Relaxed structures: Al3As2Sb

In Al3As2Sb, every Al atom was replaced by Ga or In. Each began in the structure of Al3As2Sb, and the atoms and the lattice relaxed within its symmetry.

Ga3As2Sb (I-4m2), relaxed in AM05 (VASP):
{"group": "I-4m2", "cell": {"a": 4.126, "c": 17.429}, "sites": [["As", "4e", 0, 0, 0.1707], ["Ga", "2c", 0, 0.5, 0.25], ["Ga", "4f", 0, 0.5, 0.5913], ["Sb", "2b", 0, 0, 0.5]]}

In3As2Sb (I-4m2), relaxed in AM05 (VASP):
{"group": "I-4m2", "cell": {"a": 4.427, "c": 18.695}, "sites": [["As", "4e", 0, 0, 0.1706], ["In", "2c", 0, 0.5, 0.25], ["In", "4f", 0, 0.5, 0.591], ["Sb", "2b", 0, 0, 0.5]]}

Ga3As2Sb (I-4m2), held on the lattice of Al3As2Sb, relaxed in r2SCAN (VASP):
{"group": "I-4m2", "cell": {"a": 4.137, "c": 17.515}, "sites": [["As", "4f", 0, 0.5, 0.0793], ["Ga", "2b", 0, 0, 0.5], ["Ga", "4e", 0, 0, 0.1587], ["Sb", "2d", 0, 0.5, 0.75]]}

Ga3As2Sb (I-4m2), held on the lattice of Al3As2Sb, relaxed in AM05 (VASP):
{"group": "I-4m2", "cell": {"a": 4.142, "c": 17.517}, "sites": [["As", "4f", 0, 0.5, 0.0793], ["Ga", "2b", 0, 0, 0.5], ["Ga", "4e", 0, 0, 0.1587], ["Sb", "2d", 0, 0.5, 0.75]]}
